Computed properties of SrCaCu2S4 (P4/mmm)

SrCaCu2S4 was modelled from SrCaCu2O4 (P4/mmm; itself made from CaCuO2 by substitution) by replacing O by S.

Method
GPAW relaxed the cell in PBE, with GPAW's PBE PAW data sets, plane waves to 800 eV, Gaussian smearing of 0.1 eV. A copy was also relaxed with the machine-learned potential SevenNet-l3i5.

Computing times, on virtual CPUs of a shared server
Method | k-points | One run
PBE (GPAW) | 8×8×5 | 4.8 min on 2 CPUs
LAK (VASP) | 8×8×5 | not given
SevenNet-l3i5 | n/a | under 1 s on 1 CPU
One run is the wall time to compute the 8-atom cell from scratch, at fixed geometry with those k-points, plus any analysis of its bands, orbitals and charges, which differs between methods.

The density of states is a broadened average over interpolated bands, and can be 20% or more from the value at the Fermi level itself. The orbitals' densities at the program's own Fermi level add up to more than the PBE density of states. Two such values in three are over 10% too low, and some by half. The formation energy's elemental references include the S8 molecule.

Structure
The crystal is tetragonal (P4/mmm). Its primitive cell in extended XYZ format, in Å:
8
Lattice="4.658 0 0 0 4.658 0 0 0 7.8447" pbc="T T T"
S 2.329 0 5.8
S 0 2.329 5.8
S 2.329 0 2.045
S 0 2.329 2.045
Ca 2.329 2.329 3.922
Cu 0 0 5.741
Cu 0 0 2.103
Sr 2.329 2.329 0

Properties
Formation energy (eV/atom): PBE gives −1.034, SevenNet-l3i5 gives −1.030
Volume per atom (Å³): PBE gives 21.28, SevenNet-l3i5 gives 20.46
Bulk modulus (GPa): SevenNet-l3i5 gives 63
Density of states at E_F (states/eV per atom): PBE gives 0.28

It has no band gap in PBE, and the states at the Fermi level are mainly S p.

Stability
At 0 K, SevenNet-l3i5 finds no imaginary vibration in a supercell of 64 atoms.